Relaxed structures: SnGe5

The amount of As in strained SnGe5 was varied, by putting it in place of one Ge atom (next to 2 Ge and 2 Sn) in cells of 30, 12 and 6 atoms. In each cell the atoms and the lattice normal to the strained plane relaxed.

SnGe5 (Imm2), under +1.6% of biaxial strain in the (100) plane ({110} on the underlying cubic axes), relaxed in PBEsol (GPAW):
{"group": "Imm2", "cell": {"a": 4.083, "b": 12.552, "c": 5.927}, "sites": [["Ge", "2a", 0, 0, 0.9745], ["Ge", "4d", 0, 0.1684, 0.752], ["Ge", "4d", 0, 0.3255, 0.0097], ["Sn", "2b", 0, 0.5, 0.752]]}

As substituting for Ge (next to 2 Ge and 2 Sn) in SnGe5 (Imm2), under +1.6% of biaxial strain in the (100) plane ({110} on the underlying cubic axes), 4% As, relaxed in PBEsol (GPAW):
30
Lattice="6.2762 2.9649 6.1479 -6.2762 2.9649 6.1479 0 -5.9258 8.1952" pbc="T T T"
Ge 0 0.165 4.091
Ge -2.117 1.477 4.095
Ge 2.117 1.477 4.095
Sn 0 -1.486 6.137
Ge -2.178 2.891 6.15
Ge 2.178 2.891 6.15
As 0 -5.775 8.197
Ge -4.067 -0.058 8.183
Ge 4.067 -0.058 8.183
Ge 0 0.15 8.191
Ge -2.104 1.481 8.204
Ge 2.104 1.481 8.204
Ge -4.159 -1.487 10.233
Sn 0 -1.478 10.244
Ge 4.159 -1.487 10.233
Sn 0 4.413 10.218
Ge -2.182 -3.015 10.25
Ge 2.182 -3.015 10.25
Ge -2.205 2.898 10.263
Ge 2.205 2.898 10.263
Ge -4.094 -0.058 12.279
Ge 4.094 -0.058 12.279
Ge 0 0.145 12.306
Ge -2.115 1.462 12.302
Ge 2.115 1.462 12.302
Ge -4.115 -1.472 14.341
Ge 4.115 -1.472 14.341
Sn 0 -1.483 14.36
Sn 0 4.413 14.376
Ge 0 0.17 16.401

As substituting for Ge (next to 2 Ge and 2 Sn) in SnGe5 (Imm2), under +1.6% of biaxial strain in the (100) plane ({110} on the underlying cubic axes), 10% As, relaxed in PBEsol (GPAW):
12
Lattice="0 -5.9216 -4.0996 0 5.9331 -4.1157 6.2762 2.9608 2.0498" pbc="T T T"
Sn 0 -1.506 -6.134
Ge 2.197 2.9 -6.14
As 0 -5.755 -4.105
Ge 4.082 -0.059 -4.127
Ge 0 0.171 -4.107
Ge 2.119 1.464 -4.103
Ge 4.079 5.861 -4.09
Sn 0 -1.516 -2.088
Ge 4.121 -1.45 -2.057
Ge 2.194 2.902 -2.077
Ge 4.157 4.425 -2.054
Ge 2.156 1.511 -0.007

As substituting for Ge (next to 2 Ge and 2 Sn) in SnGe5 (Imm2), under +1.6% of biaxial strain in the (100) plane ({110} on the underlying cubic axes), 20% As, relaxed in PBEsol (GPAW):
6
Lattice="0 0 -4.0978 0 -5.9274 0 -6.2762 -2.9637 2.0489" pbc="T T T"
Ge -4.121 -7.39 -2.049
Ge -2.213 -3.033 -2.049
Sn 0 -1.561 -2.049
Ge -4.063 -5.996 0
As 0 -5.749 0
Ge -2.155 -4.426 0
